Orthorhombic FeCo4Ga3 from first principles

This crystal was derived from MnCo4Ga3 (Pmmm) by replacing Mn by Fe.

Method
The geometry is from r2SCAN (VASP, 500 eV cutoff) under symmetry constraints. Values from PBEsol (GPAW) and the machine-learned potential MACE-MPA-0 follow a separate relaxation.

Computing times, on virtual CPUs of a shared Intel Xeon server
Method | k-points | One run
r2SCAN (VASP) | 14×10×5 | not given
r2SCAN (GPAW) | 14×10×5 | 20 min on 8 CPUs
PBEsol (GPAW) | 14×10×5 | 4.5 min on 8 CPUs
MS-B86bl (VASP) | 14×10×5 | not given
MACE-MPA-0 | n/a | under 1 s on 1 CPU
PBEsol+DMFT (w2dynamics) | 12×8×4 | not given
One run is the wall time to compute the 8-atom cell from scratch, at fixed geometry with those k-points, plus any analysis of its bands, orbitals and charges, which differs between methods. DMFT's k-points and times are for primitive cells, which can have fewer atoms, and one run covers its bands and all the iterations of its loop.

r2SCAN tends to overstate a metal's moments. The density of states is a broadened average over interpolated bands, and can be 20% or more from the value at the Fermi level itself. The spins were started parallel, and another order may lie lower.

Structure
The crystal is orthorhombic (Pmmm). Its primitive cell in POSCAR format:
FeCo4Ga3
1.0
0 0 2.899
-4.0178 0 0
0 -8.0174 0
Fe Co Ga
1 4 3
Direct
0 0 0
0.5 0.5 0
0.5 0.5 0.5
0.5 0 0.249
0.5 0 0.751
0 0 0.5
0 0.5 0.2453
0 0.5 0.7547

Properties
Property | Method and value
Formation energy (eV/atom) | PBEsol gives −0.246, MACE-MPA-0 gives −0.234
Spin moment per atom (μB) | PBEsol gives 0.64
Volume per atom (Å³) | PBEsol gives 11.50, MACE-MPA-0 gives 11.93
Bulk modulus (GPa) | MACE-MPA-0 gives 182
Density of states at E_F (states/eV per atom) | PBEsol gives 0.50

Dynamical mean-field theory (PBEsol+DMFT in w2dynamics; U = 7.3 eV and J = 0.88 eV on Co d; U = 6.6 eV and J = 0.82 eV on Fe d) describes the paramagnet at 600 K. Such results depend on U and J. The paramagnet is a bad metal, in which d electrons of Fe scatter too strongly to form quasiparticles, so it has no mass enhancement. It has unscreened d moments of up to 2.6 μB.

Stability
At 0 K, MACE-MPA-0 finds no imaginary vibration in a supercell of 64 atoms.